Tetragonal Co12ZnAl3 from first principles

This crystal was modelled from Ni12ZnAl3 (P4/mmm) by replacing Ni by Co.

Structure relaxed by PBE in the program VASP. Relaxed separately: the machine-learned potential PET-OMat-S.

Computing times, on virtual CPUs of a shared server
Method | k-points | One run
PBE (VASP) | 9×9×2 | 3.3 min on 16 CPUs
PET-OMat-S | n/a | under 1 s on 1 CPU
One run is the wall time to compute the 16-atom cell from scratch, at fixed geometry with those k-points, plus any analysis of its bands, orbitals and charges, which differs between methods.

The density of states is a broadened average over interpolated bands, and can be 20% or more from the value at the Fermi level itself. The spins were started parallel, and another order may lie lower.

data_Co12ZnAl3
_symmetry_space_group_name_H-M 'P4/mmm'
_symmetry_Int_Tables_number 123
_cell_length_a 3.578
_cell_length_b 3.578
_cell_length_c 14.298
_cell_angle_alpha 90
_cell_angle_beta 90
_cell_angle_gamma 90
loop_
_atom_site_label
_atom_site_fract_x
_atom_site_fract_y
_atom_site_fract_z
Al1 0 0 0.2515
Al2 0 0 0.5
Co1 0.5 0.5 0
Co2 0.5 0.5 0.2506
Co3 0.5 0.5 0.5
Co4 0 0.5 0.1253
Co5 0 0.5 0.3756
Zn1 0 0 0

Property | PBE | PET-OMat-S
Formation energy (eV/atom) | −0.113 | −0.115
Spin moment per atom (μB) | 1.01 | n/a
Volume per atom (Å³) | 11.44 | 11.44
Bulk modulus (GPa) | n/a | 173
Density of states within 0.4 eV of E_F (states/eV per atom) | 1.44 | n/a

It has no band gap in PBE, and the states at the Fermi level are mainly Co d.

At 0 K, PET-OMat-S finds no imaginary vibration in a supercell of 64 atoms.